Relaxed structures: SnBi2Te4

In SnBi2Te4, every Sn atom was replaced by Ge or Pb. Each began in the structure of SnBi2Te4, and the atoms and the lattice relaxed within its symmetry.

SnBi2Te4 (R-3m), relaxed in r2SCAN+rVV10 (our DFT code):
{"group": "R-3m", "cell": {"a": 4.414, "c": 42.485}, "sites": [["Bi", "6c", 0, 0, 0.4252], ["Sn", "3a", 0, 0, 0], ["Te", "6c", 0, 0, 0.1318], ["Te", "6c", 0, 0, 0.2898]]}

SnBi2Te4 (R-3m), relaxed in SCAN+rVV10 (VASP):
{"group": "R-3m", "cell": {"a": 4.412, "c": 41.744}, "sites": [["Bi", "6c", 0, 0, 0.4262], ["Sn", "3a", 0, 0, 0], ["Te", "6c", 0, 0, 0.1338], ["Te", "6c", 0, 0, 0.2891]]}

SnBi2Te4 (R-3m), relaxed in LDA (CP2K):
{"group": "R-3m", "cell": {"a": 4.382, "c": 40.95}, "sites": [["Bi", "6c", 0, 0, 0.4268], ["Sn", "3a", 0, 0, 0], ["Te", "6c", 0, 0, 0.1352], ["Te", "6c", 0, 0, 0.2891]]}

GeBi2Te4 (R-3m), relaxed in SCAN+rVV10 (VASP):
{"group": "R-3m", "cell": {"a": 4.323, "c": 41.416}, "sites": [["Bi", "6c", 0, 0, 0.423], ["Ge", "3a", 0, 0, 0], ["Te", "6c", 0, 0, 0.1321], ["Te", "6c", 0, 0, 0.2938]]}

PbBi2Te4 (R-3m), relaxed in SCAN+rVV10 (VASP):
{"group": "R-3m", "cell": {"a": 4.44, "c": 41.958}, "sites": [["Bi", "6c", 0, 0, 0.4273], ["Pb", "3a", 0, 0, 0], ["Te", "6c", 0, 0, 0.1342], ["Te", "6c", 0, 0, 0.2872]]}

GeBi2Te4 (R-3m), held on the lattice of SnBi2Te4, relaxed in r2SCAN+rVV10 (our DFT code):
{"group": "R-3m", "cell": {"a": 4.413, "c": 42.445}, "sites": [["Bi", "6c", 0, 0, 0.4211], ["Ge", "3a", 0, 0, 0], ["Te", "6c", 0, 0, 0.1281], ["Te", "6c", 0, 0, 0.2945]]}

GeBi2Te4 (R-3m), held on the lattice of SnBi2Te4, relaxed in rVV10 (our DFT code):
{"group": "R-3m", "cell": {"a": 4.511, "c": 42.293}, "sites": [["Bi", "6c", 0, 0, 0.4236], ["Ge", "3a", 0, 0, 0], ["Te", "6c", 0, 0, 0.1314], ["Te", "6c", 0, 0, 0.2932]]}

GeBi2Te4 (R-3m), held on the lattice of SnBi2Te4, relaxed in SCAN+rVV10 (VASP):
{"group": "R-3m", "cell": {"a": 4.414, "c": 41.712}, "sites": [["Bi", "6c", 0, 0, 0.422], ["Ge", "3a", 0, 0, 0], ["Te", "6c", 0, 0, 0.1299], ["Te", "6c", 0, 0, 0.2941]]}

GeBi2Te4 (R-3m), held on the lattice of SnBi2Te4, relaxed in LDA (CP2K):
{"group": "R-3m", "cell": {"a": 4.383, "c": 40.931}, "sites": [["Bi", "6c", 0, 0, 0.4232], ["Ge", "3a", 0, 0, 0], ["Te", "6c", 0, 0, 0.132], ["Te", "6c", 0, 0, 0.2936]]}
